Relaxed structures: Y2VO5

In Y2VO5, one O atom in 20 (site 2 of 5) was replaced by N or S. All runs used one cell of 32 atoms, in which the atoms and the lattice relaxed.

Y2VO5 (C2/c), spin-polarized, relaxed in r2SCAN+D3(BJ):
{"group": "C2/c", "cell": {"a": 15.023, "b": 6.795, "c": 10.21, "beta": 121.7}, "sites": [["O", "8f", 0.0208, 0.1038, 0.4038], ["O", "8f", 0.0776, 0.4819, 0.1497], ["O", "8f", 0.1111, 0.1897, 0.8069], ["O", "8f", 0.1944, 0.1598, 0.1666], ["O", "8f", 0.206, 0.4312, 0.4603], ["V", "8f", 0.1855, 0.4039, 0.812], ["Y", "8f", 0.0327, 0.2403, 0.9551], ["Y", "8f", 0.1334, 0.1438, 0.3316]]}

N substituting for O (site 2 of 5) in Y2VO5 (C2/c), 1 in 20, spin-polarized, relaxed in HSE06:
32
Lattice="-0.0566 -6.8475 0.0539 -7.469 3.3618 -0.0558 -1.9683 3.4754 -8.803" pbc="T T T"
Y -2.714 -1.752 -8.361
O -5.325 0.553 -8.356
O -2.812 2.763 -7.961
N -8.88 3.483 -7.453
O -7.533 -0.956 -7.351
Y -4.942 2.573 -7.397
O -4.734 -2.037 -7.131
V -5.845 -0.597 -7.093
V -8.451 2.707 -6.067
O -2.047 -2.085 -6.019
O -6.725 2.383 -5.946
Y -1.801 2.406 -5.907
O -5.211 0.044 -5.604
O -3.901 2.732 -5.328
Y -4.063 -1.803 -4.746
O -1.468 0.44 -4.749
Y -5.439 1.796 -4.073
O -8.168 -0.61 -3.998
O -5.602 -2.733 -3.502
O -4.285 -0.031 -3.203
Y -7.654 4.301 -2.962
O -2.794 -2.352 -2.883
O -7.444 2.017 -2.805
V -1.099 -2.776 -2.691
V -3.635 0.64 -1.731
O -4.745 2.073 -1.701
O -1.954 1.068 -1.467
Y -4.571 -2.53 -1.425
O -0.427 -3.478 -1.228
O -6.689 -2.786 -0.876
O -4.156 -0.509 -0.481
Y -6.732 1.741 -0.436

N substituting for O (site 2 of 5) in Y2VO5 (C2/c), 1 in 20, spin-polarized, relaxed in PBEsol:
32
Lattice="-0.0522 -6.7911 0.0483 -7.4299 3.3383 -0.0775 -1.9884 3.4416 -8.7316" pbc="T T T"
O -5.301 0.541 -8.379
Y -2.728 -1.735 -8.282
O -2.821 2.721 -7.908
N -8.888 3.496 -7.401
O -7.482 -0.967 -7.331
Y -4.923 2.5 -7.303
V -5.797 -0.589 -7.11
O -4.739 -2.063 -7.033
O -2.052 -2.11 -6.004
V -8.443 2.673 -6.01
Y -1.812 2.335 -5.878
O -6.715 2.37 -5.875
O -5.089 0.139 -5.663
O -3.881 2.712 -5.264
Y -4.051 -1.772 -4.746
O -1.544 0.399 -4.65
O -8.105 -0.606 -4.042
Y -5.427 1.78 -4.031
O -5.602 -2.7 -3.519
O -4.391 -0.114 -3.108
Y -7.691 -2.504 -2.889
O -2.765 -2.309 -2.907
O -7.413 2.029 -2.757
V -1.082 -2.76 -2.709
O -4.706 2.111 -1.76
V -3.656 0.642 -1.683
Y -4.566 -2.436 -1.481
O -1.976 1.07 -1.425
O -0.384 -3.513 -1.263
O -6.649 -2.755 -0.881
Y -6.684 1.714 -0.47
O -4.163 -0.475 -0.415

N substituting for O (site 2 of 5) in Y2VO5 (C2/c), 1 in 20, spin-polarized, relaxed in r2SCAN:
32
Lattice="-0.0579 -6.8347 0.0514 -7.4728 3.354 -0.071 -1.988 3.4656 -8.7907" pbc="T T T"
O -5.316 0.537 -8.409
Y -2.743 -1.744 -8.346
O -2.83 2.742 -7.963
O -7.53 -0.969 -7.361
Y -4.948 2.53 -7.364
N -8.929 3.496 -7.442
O -4.76 -2.064 -7.096
V -5.839 -0.593 -7.13
V -8.485 2.688 -6.053
O -2.06 -2.109 -6.029
O -6.753 2.376 -5.927
Y -1.815 2.368 -5.909
O -5.135 0.115 -5.674
O -3.901 2.726 -5.303
Y -4.072 -1.786 -4.762
O -1.528 0.407 -4.698
Y -5.455 1.786 -4.062
O -8.154 -0.605 -4.049
O -5.627 -2.723 -3.529
O -4.39 -0.096 -3.143
Y -7.728 -2.525 -2.908
O -2.785 -2.326 -2.903
O -7.454 2.029 -2.785
V -1.094 -2.774 -2.711
V -3.664 0.638 -1.707
O -4.738 2.103 -1.743
Y -4.59 -2.478 -1.464
O -1.98 1.075 -1.457
O -0.388 -3.524 -1.268
O -6.692 -2.78 -0.878
Y -6.721 1.72 -0.459
O -4.192 -0.483 -0.433

N substituting for O (site 2 of 5) in Y2VO5 (C2/c), 1 in 20, spin-polarized, relaxed in r2SCAN+D3(BJ):
32
Lattice="-0.0595 -6.7993 0.0489 -7.4568 3.3346 -0.075 -1.9894 3.4442 -8.7508" pbc="T T T"
O -5.293 0.52 -8.4
Y -2.749 -1.735 -8.307
O -2.831 2.719 -7.932
N -8.922 3.48 -7.406
O -7.517 -0.964 -7.334
Y -4.937 2.497 -7.324
O -4.757 -2.065 -7.061
V -5.828 -0.592 -7.114
O -2.062 -2.109 -6.007
V -8.475 2.666 -6.022
Y -1.816 2.345 -5.885
O -6.747 2.361 -5.898
O -5.103 0.135 -5.674
O -3.892 2.71 -5.271
Y -4.065 -1.775 -4.749
O -1.548 0.394 -4.66
O -8.12 -0.596 -4.056
Y -5.45 1.771 -4.041
O -5.623 -2.709 -3.526
O -4.408 -0.118 -3.112
Y -7.714 -2.506 -2.9
O -2.78 -2.314 -2.894
O -7.438 2.02 -2.772
V -1.093 -2.761 -2.707
V -3.662 0.632 -1.691
O -4.727 2.098 -1.744
Y -4.589 -2.449 -1.468
O -1.981 1.067 -1.451
O -0.378 -3.522 -1.274
O -6.679 -2.767 -0.875
Y -6.701 1.703 -0.465
O -4.205 -0.468 -0.409

S substituting for O (site 2 of 5) in Y2VO5 (C2/c), 1 in 20, spin-polarized, relaxed in HSE06:
32
Lattice="-0.165 -7.0143 0.2349 -7.3878 3.3275 -0.1515 -1.9108 3.7561 -9.0261" pbc="T T T"
O -5.341 0.666 -8.399
Y -2.889 -1.843 -8.331
O -2.822 3.008 -8.195
S -8.816 3.6 -7.829
Y -4.947 2.727 -7.568
O -7.575 -0.807 -7.491
O -4.904 -2.042 -7.167
V -5.896 -0.499 -7.139
Y -1.757 2.619 -6.077
O -6.618 2.329 -6.005
O -2.164 -2.032 -5.917
V -8.314 2.678 -5.894
O -5.265 0.01 -5.599
O -3.875 2.847 -5.534
Y -4.14 -1.82 -4.726
O -1.453 0.624 -4.725
O -8.112 -0.632 -4.165
Y -5.301 1.868 -4.173
O -5.596 -2.796 -3.393
O -4.158 0.036 -3.308
O -7.399 2.139 -3.033
O -2.835 -2.408 -2.868
V -1.085 -2.682 -2.827
Y -7.692 -2.457 -2.834
V -3.578 0.597 -1.776
O -4.67 2.067 -1.785
O -7.721 -0.089 -1.6
O -1.932 1.16 -1.491
Y -4.537 -2.698 -1.337
O -6.728 -2.934 -0.802
Y -6.689 1.848 -0.672
O -3.997 -0.648 -0.573

S substituting for O (site 2 of 5) in Y2VO5 (C2/c), 1 in 20, spin-polarized, relaxed in PBEsol:
32
Lattice="-0.1859 -6.9858 0.2486 -7.3045 3.2898 -0.1689 -1.8933 3.7539 -8.9768" pbc="T T T"
O -5.278 0.648 -8.401
Y -2.885 -1.826 -8.225
O -2.795 2.985 -8.137
S -8.668 3.563 -7.832
O -7.499 -0.809 -7.489
Y -4.908 2.676 -7.488
O -4.909 -2.086 -7.054
V -5.814 -0.505 -7.141
Y -1.718 2.582 -6.059
O -2.185 -2.033 -5.903
O -6.538 2.326 -5.927
V -8.258 2.654 -5.872
O -5.116 0.07 -5.639
O -3.814 2.836 -5.486
Y -4.136 -1.821 -4.724
O -1.484 0.689 -4.672
O -7.935 -0.6 -4.197
Y -5.231 1.853 -4.147
O -5.576 -2.795 -3.372
O -4.204 -0.039 -3.241
O -7.342 2.131 -2.999
O -2.798 -2.419 -2.876
V -1.061 -2.659 -2.847
Y -7.667 -2.453 -2.819
O -4.613 2.085 -1.825
V -3.577 0.582 -1.733
O -7.709 -0.127 -1.613
O -1.934 1.155 -1.446
Y -4.528 -2.672 -1.349
O -6.688 -2.932 -0.792
Y -6.621 1.82 -0.687
O -3.955 -0.664 -0.534

S substituting for O (site 2 of 5) in Y2VO5 (C2/c), 1 in 20, spin-polarized, relaxed in r2SCAN:
32
Lattice="-0.1721 -7.0191 0.2373 -7.3736 3.3215 -0.1708 -1.9257 3.7599 -9.0369" pbc="T T T"
O -5.321 0.647 -8.451
Y -2.917 -1.831 -8.328
O -2.837 3.005 -8.209
S -8.787 3.595 -7.862
Y -4.954 2.699 -7.563
O -7.576 -0.796 -7.532
V -5.889 -0.502 -7.176
O -4.941 -2.075 -7.144
Y -1.759 2.614 -6.091
O -6.631 2.312 -5.998
O -2.191 -2.039 -5.948
V -8.331 2.675 -5.912
O -5.197 0.056 -5.661
O -3.872 2.844 -5.534
Y -4.159 -1.819 -4.751
O -1.504 0.625 -4.706
O -8.069 -0.632 -4.221
Y -5.301 1.861 -4.174
O -5.609 -2.805 -3.413
O -4.227 -0.012 -3.279
O -7.398 2.153 -3.01
V -1.077 -2.685 -2.852
O -2.828 -2.408 -2.9
Y -7.7 -2.449 -2.845
V -3.594 0.592 -1.766
O -4.658 2.087 -1.819
O -7.698 -0.137 -1.648
O -1.949 1.168 -1.481
Y -4.539 -2.686 -1.361
O -6.725 -2.93 -0.808
Y -6.681 1.844 -0.701
O -3.993 -0.652 -0.553

S substituting for O (site 2 of 5) in Y2VO5 (C2/c), 1 in 20, spin-polarized, relaxed in r2SCAN+D3(BJ):
32
Lattice="-0.1741 -6.9847 0.2329 -7.3489 3.3022 -0.1756 -1.9267 3.7365 -9.0009" pbc="T T T"
O -5.28 0.619 -8.445
Y -2.924 -1.809 -8.3
O -2.835 2.988 -8.177
S -8.742 3.573 -7.838
O -7.558 -0.78 -7.517
Y -4.937 2.664 -7.528
V -5.872 -0.503 -7.161
O -4.942 -2.081 -7.111
Y -1.754 2.598 -6.068
O -6.618 2.289 -5.972
O -2.195 -2.031 -5.934
V -8.313 2.657 -5.886
O -5.152 0.072 -5.666
O -3.859 2.824 -5.508
Y -4.157 -1.815 -4.745
O -1.524 0.625 -4.678
O -8.018 -0.624 -4.227
Y -5.289 1.844 -4.155
O -5.599 -2.801 -3.41
O -4.248 -0.038 -3.252
O -7.382 2.143 -2.998
O -2.824 -2.401 -2.9
V -1.078 -2.676 -2.844
Y -7.682 -2.437 -2.842
V -3.591 0.581 -1.754
O -4.646 2.077 -1.817
O -7.684 -0.154 -1.644
O -1.949 1.157 -1.479
Y -4.531 -2.67 -1.365
O -6.708 -2.909 -0.81
Y -6.664 1.835 -0.704
O -3.989 -0.652 -0.536
